Relaxed structures: Zn2GeSiN4

One point defect at a time was put into Zn2GeSiN4: Zn vacancy (site 1 of 2); Ge-on-Zn antisite (site 1 of 2). The perfect cell has 32 atoms. Its lattice was held, and the atoms relaxed.

A neutral Zn vacancy (site 1 of 2) in Zn2GeSiN4 (Pc), 32-atom cell, spin-polarized, relaxed in PBE (VASP):
31
Lattice="-3.2347 -5.3954 -4.0216 3.2347 -5.3954 4.0216 -8.2119 0 0" pbc="T T T"
N -7.371 -6.408 -2.945
N -3.251 -4.27 -2.895
Zn -9.24 -7.159 -2.511
Zn -5.097 -3.68 -2.522
N -8.881 -3.715 -1.862
N -4.865 -7.159 -1.736
Si -6.374 -6.342 -1.505
Si -2.237 -4.43 -1.506
N -1.987 -6.119 -1.034
N -6.099 -4.678 -1.033
Ge -7.605 -9.074 -0.496
Ge -3.476 -7.142 -0.504
Ge -7.579 -3.624 -0.52
Ge -3.477 -1.761 -0.494
N -3.027 -8.947 -0.201
N -7.141 -7.256 -0.203
N -3.025 -3.556 -0.183
N -6.959 -1.91 -0.237
Zn -4.73 -9.913 0.502
Zn -0.599 -6.253 0.529
Zn -4.735 -4.52 0.509
N -4.13 -6.405 1.08
N -0.033 -4.336 1.063
Zn -5.966 -7.17 1.532
Zn -1.865 -3.582 1.502
N -1.547 -7.092 2.153
N -5.663 -3.721 2.161
Si -3.099 -6.334 2.494
Si 0.985 -4.428 2.503
N 1.138 -6.131 2.836
N -2.859 -4.665 2.985

A neutral Ge-on-Zn antisite (site 1 of 2) in Zn2GeSiN4 (Pc), 32-atom cell, relaxed in PBE (VASP):
32
Lattice="-3.2347 -5.3954 -4.0216 3.2347 -5.3954 4.0216 -8.2119 0 0" pbc="T T T"
N -7.354 -6.411 -2.941
N -3.275 -4.396 -2.946
Zn -9.186 -7.179 -2.495
Zn -5.115 -3.614 -2.499
N -8.896 -3.701 -1.87
N -4.883 -7.148 -1.672
Si -6.394 -6.362 -1.464
Si -2.241 -4.434 -1.505
N -2.025 -6.121 -1.054
N -6.1 -4.692 -1.035
Ge -7.596 -9.044 -0.514
Ge -3.497 -7.151 -0.45
Ge -7.556 -3.63 -0.534
Ge -3.503 -1.737 -0.529
N -6.856 -1.943 -0.261
N -3.018 -8.941 -0.187
N -7.207 -7.241 -0.175
N -3.038 -3.534 -0.212
Zn -4.725 -9.914 0.506
Zn -0.624 -6.218 0.483
Zn -4.739 -4.514 0.504
Ge -0.614 -1.009 0.528
N -4.133 -6.392 1.113
N -0.041 -4.306 1.051
Zn -5.992 -7.158 1.497
Zn -1.891 -3.6 1.51
N -1.499 -7.048 2.079
N -5.661 -3.724 2.16
Si -3.044 -6.344 2.486
Si 0.968 -4.402 2.488
N 1.173 -6.081 2.913
N -2.856 -4.664 2.994
